Relaxed structures: MnC2O6

In MnC2O6, the spins of the Mn atoms were started parallel, alternating in sign from one plane of Mn to the next, or absent. Indices refer to the conventional cell of the ordered crystal (P21/c). The atoms, the lattice and the sizes of the moments relaxed in each state.

MnC2O6 (P21/c), spins ferromagnetic, relaxed in r2SCAN+D3(BJ) (VASP):
{"group": "P2_1/c", "cell": {"a": 4.705, "b": 6.705, "c": 7.726, "beta": 100.09}, "sites": [["C", "4e", 0.111, 0.6993, 0.2772], ["Mn", "2a", 0, 0, 0], ["O", "4e", 0.1308, 0.2122, 0.1644], ["O", "4e", 0.1882, 0.6941, 0.6582], ["O", "4e", 0.28, 0.5607, 0.3547]]}

MnC2O6 (P21/c), spins ferromagnetic, relaxed in PBE+D3(BJ) (VASP):
{"group": "P2_1/c", "cell": {"a": 4.848, "b": 6.782, "c": 7.764, "beta": 98.53}, "sites": [["C", "4e", 0.1084, 0.7001, 0.2756], ["Mn", "2a", 0, 0, 0], ["O", "4e", 0.127, 0.2121, 0.1623], ["O", "4e", 0.1845, 0.6926, 0.6563], ["O", "4e", 0.2727, 0.5618, 0.3497]]}

MnC2O6 (started in P21/c), spins alternating (001) planes, relaxed in r2SCAN+D3(BJ) (VASP):
{"group": "P-1", "cell": {"a": 4.705, "b": 6.688, "c": 7.737, "alpha": 89.97, "beta": 80.01, "gamma": 90.0}, "sites": [["C", "2i", 0.1101, 0.1979, 0.2239], ["C", "2i", 0.1106, 0.3021, 0.7239], ["Mn", "1a", 0, 0, 0], ["Mn", "1g", 0, 0.5, 0.5], ["O", "2i", 0.1317, 0.789, 0.8346], ["O", "2i", 0.1318, 0.7105, 0.3339], ["O", "2i", 0.1864, 0.3033, 0.3439], ["O", "2i", 0.1873, 0.1963, 0.8437], ["O", "2i", 0.2799, 0.0601, 0.1454], ["O", "2i", 0.2804, 0.4397, 0.6452]]}

MnC2O6 (started in P21/c), spins alternating (001) planes, relaxed in PBE+D3(BJ) (VASP):
{"group": "P-1", "cell": {"a": 4.849, "b": 6.769, "c": 7.772, "alpha": 89.99, "beta": 81.48, "gamma": 89.99}, "sites": [["C", "2i", 0.1073, 0.1984, 0.2257], ["C", "2i", 0.1075, 0.3016, 0.7257], ["Mn", "1a", 0, 0, 0], ["Mn", "1g", 0, 0.5, 0.5], ["O", "2i", 0.1284, 0.7101, 0.3357], ["O", "2i", 0.1284, 0.7898, 0.8359], ["O", "2i", 0.1827, 0.3046, 0.3459], ["O", "2i", 0.183, 0.1953, 0.8459], ["O", "2i", 0.2725, 0.0612, 0.1503], ["O", "2i", 0.2727, 0.4387, 0.6502]]}

MnC2O6 (P21/c), no spin, relaxed in r2SCAN+D3(BJ) (VASP):
{"group": "P2_1/c", "cell": {"a": 4.71, "b": 6.541, "c": 7.871, "beta": 102.65}, "sites": [["C", "4e", 0.0865, 0.6855, 0.268], ["Mn", "2a", 0, 0, 0], ["O", "4e", 0.1476, 0.7161, 0.6402], ["O", "4e", 0.1568, 0.194, 0.183], ["O", "4e", 0.2715, 0.5598, 0.3596]]}

MnC2O6 (P21/c), no spin, relaxed in PBE+D3(BJ) (VASP):
{"group": "P2_1/c", "cell": {"a": 4.826, "b": 6.619, "c": 7.89, "beta": 100.39}, "sites": [["C", "4e", 0.0938, 0.6925, 0.2718], ["Mn", "2a", 0, 0, 0], ["O", "4e", 0.1431, 0.2036, 0.1723], ["O", "4e", 0.1589, 0.7076, 0.6453], ["O", "4e", 0.2689, 0.5612, 0.356]]}
